Monoclinic Se2PtS6 from first principles

Se2PtS6 was built from Te2PtS6 (C2/m) by replacing Te by Se.

HSE06+D3: hybrid DFT (VASP), gave the structure
r2SCAN+D3(BJ): meta-GGA DFT (VASP), relaxed for itself
PET-MAD-S 1.6+D3(BJ): machine-learned potential, relaxed for itself

Computing times, on virtual CPUs of a shared Intel Xeon server
Method | k-points | One run
HSE06+D3 (VASP) | 4×4×4 | 16 min on 16 CPUs
r2SCAN+D3(BJ) (VASP) | 7×7×7 | 3.7 min on 2 CPUs
PET-MAD-S 1.6+D3(BJ) | n/a | under 1 s on 1 CPU
One run is the wall time to compute the 9-atom cell from scratch, at fixed geometry with those k-points, plus any analysis of its bands, orbitals and charges, which differs between methods. Semilocal runs correct the energies, forces and stresses of HSE06+D3 (VASP) for a coarse k-mesh, and a single run's time leaves them out.

A machine-learned potential finds that this structure, once disturbed, distorts and gains at least 14 meV per atom. Spin-orbit coupling is left out of the properties listed below, though the crystal holds Pt. The formation energy's elemental references include the S8 molecule. HSE06+D3 (VASP): In tests on layered crystals, this functional mostly had a layer's own lattice within 1%, but put the layers 2 to 3% too far apart. The HSE06+D3 k-mesh is coarse, which can put its gap about 0.05 eV off.

The crystal is monoclinic, C2/m (No. 12), with a = 12.021 Å, b = 3.502 Å, c = 10.126 Å, β = 117.2°. Its sites are S 4i (0, 0, 0.7664), 4i (0.3274, 0, 0.4038), 4i (0.6487, 0, 0.0863); Se 4i (0.3323, 0, 0.6666); Pt 2a (0, 0, 0). Pt has 6 S at 2.37 Å; Se has 6 S at 2.41 to 2.64 Å.

Property | Method and value
Band gap (eV) | HSE06+D3 gives 1.14, r2SCAN+D3(BJ) gives 0.85
Formation energy (eV/atom) | r2SCAN+D3(BJ) gives 0.001, PET-MAD-S 1.6+D3(BJ) gives −0.018
Volume per atom (Å³) | HSE06+D3 gives 21.06, r2SCAN+D3(BJ) gives 20.72, PET-MAD-S 1.6+D3(BJ) gives 20.47
Harmonic-mean electron mass (m_e) | r2SCAN+D3(BJ) gives 0.482

AK13 in the program VASP disagrees on the harmonic-mean electron mass, giving 0.956 m_e.

At 0 K, PET-MAD-S 1.6+D3(BJ) finds it unstable, with imaginary vibration at the zone centre (down to 142i cm⁻¹).